Relaxed structures: BaCoNiAs2

In BaCoNiAs2, every Ni atom was replaced by Fe, Pd or Pt. Each began in the structure of BaCoNiAs2, and the atoms and the lattice relaxed within its symmetry.

BaCoNiAs2 (I-4m2), spin-polarized, relaxed in PBEsol (VASP):
{"group": "I-4m2", "cell": {"a": 3.965, "c": 12.256}, "sites": [["As", "4e", 0, 0, 0.348], ["Ba", "2a", 0, 0, 0], ["Co", "2d", 0, 0.5, 0.75], ["Ni", "2c", 0, 0.5, 0.25]]}

BaCoFeAs2 (I-4m2), relaxed in PBEsol (VASP):
{"group": "I-4m2", "cell": {"a": 3.86, "c": 12.714}, "sites": [["As", "4e", 0, 0, 0.3475], ["Ba", "2a", 0, 0, 0], ["Co", "2d", 0, 0.5, 0.75], ["Fe", "2c", 0, 0.5, 0.25]]}

BaCoPtAs2 (I-4m2), held on the lattice of BaCoNiAs2, spin-polarized, relaxed in PBEsol (VASP):
{"group": "I-4m2", "cell": {"a": 3.965, "c": 12.256}, "sites": [["As", "4e", 0, 0, 0.3612], ["Ba", "2a", 0, 0, 0], ["Co", "2d", 0, 0.5, 0.75], ["Pt", "2c", 0, 0.5, 0.25]]}
